Relaxed structures: Pd2AuGa2

Films of Pd2AuGa2 with (100) faces were cut to different thicknesses. Each has the bulk's composition, and bare surfaces. Indices refer to the conventional cell of the ordered crystal (P4/mbm). The in-plane lattice was held at the bulk's, and all atoms relaxed.

Pd2AuGa2 (P4/mbm), relaxed in PBEsol:
{"group": "P4/mbm", "cell": {"a": 7.099, "c": 2.995}, "sites": [["Au", "2b", 0, 0, 0.5], ["Ga", "4h", 0.1463, 0.3537, 0.5], ["Pd", "4g", 0.1487, 0.6487, 0]]}

The (100) surface of Pd2AuGa2 (P4/mbm), 3.6 Å film, relaxed in r2SCAN:
5
Lattice="7.1201 0 0 0 3.0327 0 0 0 15.1082" pbc="T T F"
Ga 0.841 1.516 6.452
Pd 5.81 0 6.685
Au 3.56 1.516 7.554
Pd 1.31 0 8.423
Ga 6.279 1.516 8.656

The (100) surface of Pd2AuGa2 (P4/mbm), 3.6 Å film, relaxed in PBEsol:
5
Lattice="7.0986 0 0 0 2.9954 0 0 0 15.1082" pbc="T T F"
Ga 0.828 1.498 6.431
Pd 5.776 0 6.702
Au 3.549 1.498 7.554
Pd 1.322 0 8.407
Ga 6.27 1.498 8.678

The (100) surface of Pd2AuGa2 (P4/mbm), 7.1 Å film, relaxed in r2SCAN:
10
Lattice="7.1201 0 0 0 3.0327 0 0 0 18.6761" pbc="T T F"
Ga 0.577 1.516 6.333
Au 3.444 1.516 6.986
Pd 5.786 0 7.135
Pd 1.412 0 8.319
Ga 6.582 1.516 9.056
Ga 3.022 1.516 9.62
Pd 4.972 0 10.357
Pd 2.226 0 11.541
Au 7.004 1.516 11.69
Ga 4.137 1.516 12.343

The (100) surface of Pd2AuGa2 (P4/mbm), 7.1 Å film, relaxed in PBEsol:
10
Lattice="7.0986 0 0 0 2.9954 0 0 0 18.6761" pbc="T T F"
Ga 0.59 1.498 6.309
Au 3.437 1.498 6.994
Pd 5.765 0 7.135
Pd 1.401 0 8.307
Ga 6.554 1.498 9.068
Ga 3.005 1.498 9.608
Pd 4.95 0 10.369
Pd 2.216 0 11.542
Au 6.986 1.498 11.682
Ga 4.139 1.498 12.367

The (100) surface of Pd2AuGa2 (P4/mbm), 10.7 Å film, relaxed in r2SCAN:
15
Lattice="7.1201 0 0 0 3.0327 0 0 0 22.244" pbc="T T F"
Pd 6.439 0 6.72
Ga 1.4 1.516 6.806
Au 3.956 1.516 6.826
Ga 5.938 1.516 8.67
Pd 1.098 0 9.035
Ga 3.071 1.516 9.442
Pd 4.821 0 10.468
Au 0 1.516 11.122
Pd 2.299 0 11.776
Ga 4.049 1.516 12.802
Pd 6.022 0 13.209
Ga 1.182 1.516 13.574
Au 3.164 1.516 15.418
Ga 5.72 1.516 15.438
Pd 0.681 0 15.524

The (100) surface of Pd2AuGa2 (P4/mbm), 10.7 Å film, relaxed in PBEsol:
15
Lattice="7.0986 0 0 0 2.9954 0 0 0 22.244" pbc="T T F"
Pd 6.352 0 6.738
Ga 1.34 1.498 6.784
Au 3.892 1.498 6.89
Ga 5.908 1.498 8.703
Pd 1.076 0 9.018
Ga 3.049 1.498 9.485
Pd 4.815 0 10.523
Au 0 1.498 11.122
Pd 2.284 0 11.721
Ga 4.05 1.498 12.759
Pd 6.023 0 13.226
Ga 1.19 1.498 13.541
Au 3.207 1.498 15.354
Pd 0.746 0 15.506
Ga 5.759 1.498 15.46
